Relaxed structures: In2GaSb3

In In2GaSb3, one Ga atom in 4 was replaced by Zn, Cd or Sn. All runs used one cell of 24 atoms, in which the atoms and the lattice relaxed.

In2GaSb3 (C2/m), relaxed in PBEsol:
{"group": "C2/m", "cell": {"a": 6.105, "b": 5.93, "c": 17.115, "beta": 90.78}, "sites": [["Ga", "4i", 0.1077, 0.5, 0.4188], ["In", "4i", 0.0425, 0, 0.7412], ["In", "4i", 0.1045, 0.5, 0.0903], ["Sb", "4i", 0.0355, 0.5, 0.7422], ["Sb", "4i", 0.1047, 0, 0.0781], ["Sb", "4i", 0.1287, 0, 0.4279]]}

In2GaSb3 (C2/m), relaxed in r2SCAN:
{"group": "C2/m", "cell": {"a": 6.057, "b": 5.982, "c": 18.222, "beta": 90.35}, "sites": [["Ga", "4i", 0.061, 0.5, 0.5886], ["In", "4i", 0.0066, 0.5, 0.9077], ["In", "4i", 0.0495, 0, 0.2665], ["Sb", "4i", 0.0059, 0, 0.9228], ["Sb", "4i", 0.044, 0.5, 0.2571], ["Sb", "4i", 0.087, 0, 0.5733]]}

In2GaSb3 (C2/m), relaxed in HISS (doubtful: it relaxed to a cell whose proportions differ from the given one's by over 8%):
{"group": "C2/m", "cell": {"a": 6.017, "b": 5.917, "c": 18.221, "beta": 90.47}, "sites": [["Ga", "4i", 0.0663, 0.5, 0.5889], ["In", "4i", 0.0219, 0.5, 0.9032], ["In", "4i", 0.0663, 0, 0.2715], ["Sb", "4i", 0.0211, 0, 0.924], ["Sb", "4i", 0.0623, 0.5, 0.2579], ["Sb", "4i", 0.0959, 0, 0.5715]]}

In2GaSb3 (C2/m), relaxed in HSE06:
{"group": "C2/m", "cell": {"a": 6.054, "b": 5.957, "c": 18.024, "beta": 90.48}, "sites": [["Ga", "4i", 0.0825, 0.5, 0.4134], ["In", "4i", 0.0445, 0.5, 0.0949], ["In", "4i", 0.055, 0, 0.732], ["Sb", "4i", 0.0417, 0, 0.0769], ["Sb", "4i", 0.0508, 0.5, 0.7423], ["Sb", "4i", 0.1042, 0, 0.4289]]}

Zn substituting for Ga in In2GaSb3 (C2/m), 1 in 4, relaxed in PBEsol:
24
Lattice="0 5.9193 0 -6.0622 0 -0.0322 -2.9417 -2.9596 17.2912" pbc="T T T"
Sb -3.409 2.96 1.334
Sb -0.404 0 1.452
In -3.45 0 1.618
In -0.391 2.96 1.587
Sb -5.752 2.96 4.449
Sb -2.714 0 4.504
In -2.671 2.96 4.494
In -5.689 0 4.618
Zn -3.711 0 7.207
Ga -6.704 2.96 7.198
Sb -6.884 0 7.387
Sb -3.764 2.96 7.363
Sb -5.231 0 9.782
Sb -2.295 2.96 9.893
Ga -2.352 0 10.003
Ga -5.427 2.96 10.015
In -6.252 0 12.646
Sb -3.18 0 12.815
Sb -6.236 2.96 12.801
In -3.252 2.96 12.787
In -8.555 0 15.672
In -5.573 2.96 15.711
Sb -5.539 0 15.844
Sb -8.612 2.96 15.928

Zn substituting for Ga in In2GaSb3 (C2/m), 1 in 4, relaxed in r2SCAN:
24
Lattice="0 5.9508 0 -6.0624 0 -0.0104 -3.008 -2.9754 18.1132" pbc="T T T"
Sb -6.164 0 1.404
Sb -3.135 2.975 1.389
In -6.177 2.975 1.71
In -3.141 0 1.756
Sb -2.788 0 4.707
Sb -5.837 2.975 4.676
In -2.758 2.975 4.885
In -5.772 0 4.985
Zn -3.593 0 7.529
Ga -6.61 2.975 7.517
Sb -6.819 0 7.794
Sb -3.714 2.975 7.76
Sb -5.374 0 10.27
Sb -2.415 2.975 10.326
Ga -2.495 0 10.527
Ga -5.578 2.975 10.565
In -6.263 0 13.163
In -3.246 2.975 13.227
Sb -3.196 0 13.423
Sb -6.241 2.975 13.415
In -2.864 0 16.388
In -5.895 2.975 16.392
Sb -5.901 0 16.699
Sb -2.869 2.975 16.726

Zn substituting for Ga in In2GaSb3 (C2/m), 1 in 4, relaxed in HSE06:
24
Lattice="0 5.9243 0 -6.0526 0 -0.0103 -3.0034 -2.9622 18.0274" pbc="T T T"
Sb -6.271 0 1.386
Sb -3.246 2.962 1.366
In -6.294 2.962 1.74
In -3.264 0 1.771
Sb -2.677 0 4.668
Sb -5.726 2.962 4.655
In -2.662 2.962 4.876
In -5.67 0 4.97
Zn -3.604 0 7.48
Ga -6.627 2.962 7.478
Sb -3.715 2.962 7.734
Sb -6.802 0 7.762
Sb -5.344 0 10.228
Sb -2.376 2.962 10.273
Ga -2.461 0 10.487
Ga -5.527 2.962 10.525
In -6.355 0 13.09
In -3.343 2.962 13.15
Sb -3.299 0 13.36
Sb -6.338 2.962 13.355
In -2.747 0 16.283
In -5.772 2.962 16.288
Sb -5.79 0 16.625
Sb -8.813 2.962 16.644

Cd substituting for Ga in In2GaSb3 (C2/m), 1 in 4, relaxed in PBEsol:
24
Lattice="0 5.9402 0 -6.0582 0 -0.0275 -2.9489 -2.9701 17.4734" pbc="T T T"
Sb -0.346 0 1.404
Sb -3.353 2.97 1.364
In -3.394 0 1.54
In -0.338 2.97 1.65
Sb -2.651 0 4.4
Sb -5.711 2.97 4.518
In -5.663 0 4.617
In -2.642 2.97 4.588
Cd -3.687 0 7.248
Ga -6.667 2.97 7.284
Sb -6.771 0 7.483
Sb -3.719 2.97 7.471
Sb -5.307 0 10
Sb -2.298 2.97 10.015
Ga -2.369 0 10.177
Ga -5.428 2.97 10.151
In -6.335 0 12.866
Sb -6.296 2.97 12.926
In -3.31 2.97 12.893
Sb -3.256 0 12.973
In -5.634 2.97 15.832
In -8.63 0 15.86
Sb -5.61 0 16.043
Sb -8.671 2.97 16.048

Cd substituting for Ga in In2GaSb3 (C2/m), 1 in 4, relaxed in r2SCAN:
24
Lattice="0 5.9844 0 -6.0693 0 0.0155 -3.0818 -2.9922 18.2657" pbc="T T T"
Sb -6.067 0 1.393
Sb -3.033 2.992 1.383
In -3.036 0 1.664
In -6.079 2.992 1.73
Sb -2.796 0 4.612
Sb -5.848 2.992 4.727
In -5.805 0 4.931
In -2.773 2.992 4.907
Cd -3.63 0 7.607
Ga -6.547 2.992 7.586
Sb -6.715 0 7.838
Sb -3.652 2.992 7.829
Sb -5.572 0 10.469
Sb -2.525 2.992 10.469
Ga -5.708 2.992 10.714
Ga -2.638 0 10.785
In -6.368 0 13.413
In -3.341 2.992 13.391
Sb -6.34 2.992 13.541
Sb -3.304 0 13.582
In -2.989 0 16.583
In -6.027 2.992 16.555
Sb -6.027 0 16.835
Sb -2.994 2.992 16.831

Cd substituting for Ga in In2GaSb3 (C2/m), 1 in 4, relaxed in HSE06:
24
Lattice="0 5.9533 0 -6.0713 0 -0.0115 -3.0041 -2.9767 18.0864" pbc="T T T"
Sb -0.229 0 1.367
Sb -3.261 2.977 1.361
In -3.283 0 1.678
In -6.318 2.977 1.755
Sb -2.699 0 4.566
Sb -5.744 2.977 4.679
In -5.733 0 4.896
In -2.677 2.977 4.89
Cd -3.644 0 7.489
Ga -6.612 2.977 7.511
Sb -6.74 0 7.799
Sb -3.686 2.977 7.788
Sb -5.389 0 10.33
Sb -2.361 2.977 10.334
Ga -2.471 0 10.595
Ga -5.528 2.977 10.572
In -6.379 0 13.217
In -3.348 2.977 13.208
Sb -3.307 0 13.427
Sb -6.35 2.977 13.392
In -5.785 2.977 16.331
In -2.74 0 16.363
Sb -5.789 0 16.678
Sb -8.834 2.977 16.672

Sn substituting for Ga in In2GaSb3 (C2/m), 1 in 4, relaxed in PBEsol:
24
Lattice="0 5.9661 0 -6.0541 0 -0.0501 -2.8819 -2.9831 17.6375" pbc="T T T"
Sb -0.374 0 1.378
Sb -3.372 2.983 1.417
In -3.413 0 1.475
In -0.348 2.983 1.65
In -5.619 0 4.417
Sb -2.615 0 4.414
Sb -5.652 2.983 4.517
In -2.588 2.983 4.558
Sn -3.302 0 7.328
Ga -6.421 2.983 7.316
Sb -6.364 0 7.456
Sb -3.461 2.983 7.525
Sb -5.397 0 10.184
Sb -2.277 2.983 10.174
Ga -5.393 2.983 10.282
Ga -2.404 0 10.392
Sb -6.362 2.983 13.027
In -3.375 2.983 13.022
In -6.393 0 13.09
Sb -3.328 0 13.108
In -5.673 2.983 15.934
In -2.647 0 16.046
Sb -5.684 0 16.239
Sb -2.663 2.983 16.202

Sn substituting for Ga in In2GaSb3 (C2/m), 1 in 4, relaxed in r2SCAN:
24
Lattice="0 6.0256 0 -6.0812 0 0.0097 -3.0744 -3.0128 18.2638" pbc="T T T"
Sb -6.187 0 1.416
Sb -3.135 3.013 1.44
In -3.149 0 1.563
In -6.173 3.013 1.684
Sb -2.832 0 4.631
In -5.859 0 4.694
Sb -5.868 3.013 4.699
In -2.796 3.013 4.762
Ga -6.309 3.013 7.537
Sn -3.264 0 7.564
Sb -6.366 0 7.791
Sb -3.399 3.013 7.808
Sb -2.543 3.013 10.547
Sb -5.633 0 10.566
Ga -2.739 0 10.81
Ga -5.765 3.013 10.792
In -6.478 0 13.51
In -3.442 3.013 13.462
Sb -3.404 0 13.592
Sb -6.449 3.013 13.578
In -6.039 3.013 16.545
In -2.999 0 16.586
Sb -3 3.013 16.835
Sb -6.039 0 16.869

Sn substituting for Ga in In2GaSb3 (C2/m), 1 in 4, relaxed in HISS:
24
Lattice="0 5.9738 0 -6.0458 0 0.0018 -3.0341 -2.9869 18.2354" pbc="T T T"
Sb -6.195 0 1.398
Sb -3.153 2.987 1.419
In -3.176 0 1.562
In -6.168 2.987 1.708
Sb -2.73 0 4.623
In -5.742 0 4.732
Sb -5.743 2.987 4.698
In -2.69 2.987 4.827
Sn -3.261 0 7.497
Ga -6.305 2.987 7.508
Sb -6.364 0 7.809
Sb -3.425 2.987 7.831
Sb -5.509 0 10.52
Sb -2.437 2.987 10.501
Ga -2.661 0 10.824
Ga -5.661 2.987 10.789
In -3.478 2.987 13.35
In -6.497 0 13.394
Sb -3.445 0 13.576
Sb -6.474 2.987 13.553
In -2.948 0 16.538
In -5.973 2.987 16.482
Sb -2.955 2.987 16.845
Sb -5.972 0 16.866

Sn substituting for Ga in In2GaSb3 (C2/m), 1 in 4, relaxed in HSE06:
24
Lattice="0 6.0001 0 -6.0756 0 -0.0218 -2.9788 -3.0001 18.1286" pbc="T T T"
Sb -0.256 0 1.395
Sb -3.265 3 1.418
In -3.302 0 1.547
In -6.3 3 1.682
In -5.7 0 4.645
Sb -2.676 0 4.572
Sb -5.713 3 4.653
In -2.644 3 4.771
Sn -3.292 0 7.464
Ga -6.375 3 7.472
Sb -6.391 0 7.732
Sb -3.452 3 7.775
Sb -5.483 0 10.449
Sb -2.385 3 10.437
Ga -2.57 0 10.73
Ga -5.585 3 10.675
In -3.449 3 13.306
In -6.481 0 13.353
Sb -6.459 3 13.445
Sb -3.414 0 13.488
In -2.825 0 16.446
In -5.859 3 16.372
Sb -5.87 0 16.748
Sb -2.834 3 16.728
